Relaxed structures from a DFT study of interstitial Si in GaN (P63mc)

They can include metastable forms, forms that only their symmetry keeps from distorting, and reference structures, such as a clean host or a free molecule. Many lattices were held, and may come from another functional.

A supercell with the defect (36 Ga, 36 N and 1 Si atoms, charge +4), relaxed in r2SCAN:
73
Lattice="9.567 0 0 4.7835 8.2853 0 0 0 10.3854" pbc="T T T"
Ga 3.237 1.869 0.024
Ga 4.797 4.614 0.011
Ga 11.207 4.634 0.023
Ga 7.919 4.639 0.055
Ga 6.38 7.306 0.055
N 6.345 1.871 1.918
N 12.764 7.322 1.917
N 9.565 7.364 1.942
N 3.235 1.872 1.979
N 4.808 4.618 1.963
N 7.957 4.624 2.006
N 11.21 4.628 1.979
N 6.388 7.342 2.006
N 9.558 1.836 2.33
Ga 7.814 0.831 2.447
Ga 1.717 0.878 2.453
Ga 9.59 3.81 2.451
Ga 4.808 0.905 2.57
Ga 3.237 3.711 2.59
Ga 6.372 3.689 2.618
Ga 4.785 6.438 2.618
Ga 7.99 6.455 2.642
Ga 11.16 6.474 2.57
Si 9.493 1.8 4.13
N 4.861 0.906 4.529
N 8.038 0.961 4.476
N 3.234 3.711 4.548
N 11.186 6.522 4.528
N 1.472 1.058 4.621
N 9.623 3.511 4.621
N 6.413 3.69 4.567
N 4.806 6.474 4.567
N 7.983 6.453 4.592
Ga 3.368 1.871 5.108
Ga 11.275 4.747 5.106
Ga 6.435 1.873 5.203
Ga 4.838 4.637 5.211
Ga 7.982 4.593 5.24
Ga 6.371 7.383 5.24
Ga 9.571 7.37 5.211
Ga 12.809 7.402 5.203
Ga 10.72 2.512 6.173
N 6.363 1.837 7.141
N 3.05 1.864 7.091
N 11.111 4.471 7.09
N 9.547 7.354 7.148
N 12.744 7.354 7.141
N 4.777 4.6 7.152
N 7.957 4.6 7.18
N 6.367 7.355 7.18
N 9.597 1.86 7.502
Ga 4.778 0.903 7.772
Ga 7.936 0.9 7.794
Ga 3.226 3.704 7.835
Ga 6.358 3.681 7.806
Ga 4.771 6.429 7.806
Ga 7.959 6.438 7.811
Ga 11.142 6.448 7.772
Ga 1.615 0.776 8.015
Ga 9.45 3.774 8.015
N 4.767 0.924 9.711
N 6.38 3.693 9.75
N 4.792 6.445 9.75
N 11.154 6.431 9.71
N 7.951 0.91 9.78
N 3.196 3.689 9.76
N 7.969 6.445 9.759
N 1.618 0.903 9.927
N 9.56 3.716 9.927
Ga 9.546 1.833 10.236
Ga 6.349 1.862 10.351
Ga 12.757 7.333 10.351
Ga 9.562 7.364 10.368

A supercell with the defect (96 Ga, 96 N and 1 Si atoms, charge +4), relaxed in r2SCAN:
193
Lattice="12.756 0 0 6.378 11.047 0 0 0 15.5782" pbc="T T T"
Ga 9.568 7.366 0.006
N 6.391 1.856 1.944
N 9.526 1.865 1.925
N 4.811 4.619 1.949
N 15.963 7.37 1.944
N 17.539 10.079 1.925
N 3.235 1.862 1.952
N 7.985 4.612 1.959
N 11.152 4.619 1.96
N 14.391 4.634 1.952
N 6.391 7.371 1.959
N 9.571 7.368 1.969
N 12.752 7.371 1.953
N 7.981 10.11 1.96
N 11.165 10.121 1.953
N 14.355 10.129 1.952
N 12.745 1.835 2.345
Ga 1.718 0.874 2.45
Ga 12.777 3.814 2.45
Ga 10.993 0.824 2.458
Ga 4.839 0.904 2.551
Ga 7.953 0.917 2.589
Ga 3.237 3.711 2.553
Ga 6.397 3.692 2.588
Ga 9.557 3.693 2.599
Ga 7.977 6.447 2.599
Ga 4.801 6.457 2.588
Ga 11.161 6.468 2.604
Ga 14.363 6.501 2.551
Ga 6.382 9.193 2.599
Ga 9.587 9.194 2.604
Ga 12.762 9.21 2.589
Ga 15.932 9.191 2.589
Si 12.676 1.795 4.141
N 4.846 0.892 4.516
N 8.015 0.925 4.547
N 11.218 0.954 4.48
N 3.223 3.703 4.524
N 6.399 3.685 4.548
N 4.795 6.462 4.548
N 14.357 6.514 4.516
N 12.764 9.211 4.548
N 15.97 9.242 4.547
N 1.469 1.052 4.606
N 12.806 3.509 4.606
N 9.596 3.682 4.554
N 11.183 6.414 4.564
N 7.983 6.451 4.555
N 6.391 9.232 4.554
N 9.551 9.241 4.564
Ga 3.369 1.862 5.094
Ga 14.458 4.75 5.095
Ga 6.434 1.853 5.191
Ga 9.586 1.861 5.207
Ga 4.839 4.636 5.196
Ga 7.988 4.614 5.198
Ga 11.157 4.584 5.238
Ga 6.395 7.374 5.198
Ga 9.568 7.366 5.2
Ga 12.743 7.387 5.199
Ga 15.982 7.409 5.191
Ga 7.953 10.133 5.238
Ga 11.173 10.106 5.199
Ga 14.359 10.132 5.195
Ga 17.566 10.134 5.207
Ga 13.941 2.526 6.17
N 6.352 1.84 7.138
N 9.571 1.838 7.147
N 3.045 1.872 7.073
N 14.305 4.463 7.073
N 4.78 4.601 7.144
N 7.967 4.599 7.148
N 15.931 7.344 7.138
N 6.372 7.362 7.148
N 9.56 7.361 7.148
N 12.747 7.351 7.146
N 11.144 10.126 7.146
N 14.344 10.123 7.143
N 17.539 10.132 7.147
N 11.143 4.604 7.177
N 7.964 10.111 7.177
N 12.784 1.858 7.438
Ga 4.786 0.901 7.789
Ga 7.964 0.913 7.794
Ga 11.137 0.907 7.82
Ga 3.232 3.707 7.845
Ga 6.381 3.682 7.799
Ga 9.537 3.677 7.818
Ga 4.785 6.447 7.799
Ga 7.965 6.44 7.801
Ga 11.14 6.458 7.812
Ga 14.335 6.457 7.789
Ga 6.358 9.183 7.818
Ga 9.568 9.182 7.812
Ga 12.756 9.206 7.797
Ga 15.934 9.203 7.794
Ga 1.585 0.777 8.014
Ga 12.627 3.747 8.014
N 4.763 0.928 9.726
N 7.967 0.922 9.739
N 6.372 3.682 9.743
N 4.779 6.44 9.743
N 7.969 6.443 9.748
N 14.346 6.424 9.726
N 12.75 9.203 9.741
N 15.942 9.202 9.739
N 11.156 0.919 9.775
N 3.181 3.678 9.764
N 9.565 3.682 9.763
N 11.155 6.443 9.757
N 6.375 9.205 9.763
N 9.562 9.202 9.757
N 1.608 0.897 9.891
N 12.742 3.707 9.891
Ga 3.207 1.846 10.444
Ga 6.375 1.843 10.381
Ga 9.555 1.84 10.402
Ga 4.793 4.609 10.4
Ga 7.963 4.605 10.394
Ga 14.363 4.618 10.444
Ga 6.375 7.356 10.394
Ga 9.559 7.361 10.4
Ga 12.75 7.364 10.389
Ga 15.945 7.363 10.381
Ga 11.157 10.123 10.389
Ga 14.346 10.125 10.381
Ga 17.531 10.118 10.402
Ga 12.737 1.831 10.451
Ga 11.12 4.629 10.457
Ga 7.973 10.078 10.457
N 6.372 1.841 12.332
N 4.784 4.604 12.346
N 7.968 4.605 12.344
N 6.377 7.36 12.344
N 9.564 7.363 12.35
N 12.755 7.363 12.34
N 15.942 7.361 12.332
N 11.159 10.128 12.34
N 14.347 10.125 12.331
N 3.196 1.846 12.385
N 9.559 1.843 12.357
N 12.751 1.839 12.415
N 11.149 4.612 12.394
N 14.358 4.608 12.385
N 7.973 10.112 12.394
N 17.536 10.12 12.357
Ga 1.611 0.907 12.984
Ga 4.799 0.913 12.987
Ga 7.96 0.914 12.968
Ga 11.133 0.905 12.976
Ga 3.204 3.692 12.998
Ga 6.379 3.682 12.977
Ga 9.548 3.685 12.989
Ga 12.752 3.705 12.984
Ga 4.783 6.447 12.977
Ga 7.97 6.443 12.987
Ga 11.157 6.462 12.994
Ga 14.351 6.462 12.987
Ga 6.37 9.188 12.99
Ga 9.579 9.195 12.994
Ga 12.757 9.207 12.972
Ga 15.932 9.199 12.968
N 4.796 0.916 14.944
N 7.967 0.916 14.924
N 6.387 3.685 14.934
N 9.564 3.691 14.944
N 7.979 6.449 14.945
N 4.789 6.451 14.934
N 11.164 6.455 14.949
N 14.352 6.458 14.944
N 6.383 9.2 14.944
N 9.577 9.204 14.949
N 12.759 9.209 14.931
N 15.937 9.205 14.924
N 1.608 0.919 14.992
N 11.147 0.913 14.976
N 3.205 3.693 14.954
N 12.761 3.696 14.992
Ga 12.749 1.838 15.36
Ga 3.229 1.858 15.548
Ga 9.53 1.859 15.544
Ga 14.384 4.631 15.548
Ga 17.535 10.086 15.545
Ga 6.389 1.849 15.561
Ga 4.81 4.619 15.565
Ga 7.969 4.613 15.576
Ga 11.135 4.627 15.559
Ga 6.385 7.357 15.576
Ga 12.755 7.378 15.57
Ga 15.956 7.372 15.561
Ga 7.979 10.092 15.559
Ga 11.172 10.12 15.57
Ga 14.349 10.126 15.564

A supercell with the defect (36 Ga, 36 N and 1 Si atoms, charge +4), relaxed in PBEsol with r2SCAN's correction to the forces for the k-mesh:
73
Lattice="9.5416 0 0 4.7708 8.2633 0 0 0 10.3637" pbc="T T T"
Ga 3.229 1.864 0.022
Ga 4.785 4.602 0.012
Ga 11.178 4.623 0.022
Ga 7.899 4.627 0.055
Ga 6.363 7.285 0.055
N 6.325 1.868 1.911
N 9.539 7.344 1.937
N 12.731 7.3 1.911
N 3.228 1.869 1.973
N 4.796 4.606 1.959
N 7.934 4.613 2.001
N 11.184 4.617 1.973
N 6.371 7.319 2.001
N 9.532 1.832 2.301
Ga 7.788 0.825 2.439
Ga 1.717 0.873 2.445
Ga 9.566 3.806 2.445
Ga 4.795 0.903 2.565
Ga 3.229 3.701 2.584
Ga 6.356 3.679 2.614
Ga 4.772 6.421 2.614
Ga 7.969 6.438 2.638
Ga 11.131 6.457 2.564
Si 9.468 1.795 4.117
N 4.849 0.903 4.518
N 8.008 0.953 4.462
N 3.228 3.703 4.538
N 11.156 6.507 4.518
N 1.476 1.049 4.603
N 9.597 3.512 4.603
N 6.397 3.681 4.557
N 7.962 6.436 4.583
N 4.794 6.457 4.557
Ga 3.361 1.867 5.097
Ga 11.247 4.737 5.097
Ga 6.416 1.869 5.193
Ga 4.827 4.626 5.201
Ga 7.962 4.582 5.23
Ga 6.356 7.363 5.23
Ga 9.545 7.351 5.2
Ga 12.775 7.381 5.193
Ga 10.692 2.504 6.16
N 6.345 1.832 7.126
N 3.042 1.859 7.079
N 11.081 4.461 7.079
N 4.765 4.588 7.136
N 9.52 7.333 7.131
N 12.71 7.335 7.126
N 7.938 4.586 7.166
N 6.35 7.337 7.165
N 9.568 1.852 7.483
Ga 4.764 0.899 7.756
Ga 7.915 0.898 7.781
Ga 3.218 3.695 7.819
Ga 6.341 3.671 7.79
Ga 4.758 6.412 7.79
Ga 7.937 6.42 7.794
Ga 11.111 6.433 7.755
Ga 1.605 0.774 8.006
Ga 9.424 3.759 8.005
N 4.755 0.922 9.689
N 3.189 3.68 9.739
N 6.364 3.684 9.728
N 4.78 6.427 9.728
N 7.949 6.428 9.737
N 11.124 6.415 9.689
N 7.933 0.909 9.763
N 1.612 0.901 9.914
N 9.536 3.704 9.914
Ga 9.52 1.827 10.257
Ga 6.332 1.857 10.327
Ga 9.537 7.345 10.346
Ga 12.723 7.313 10.327
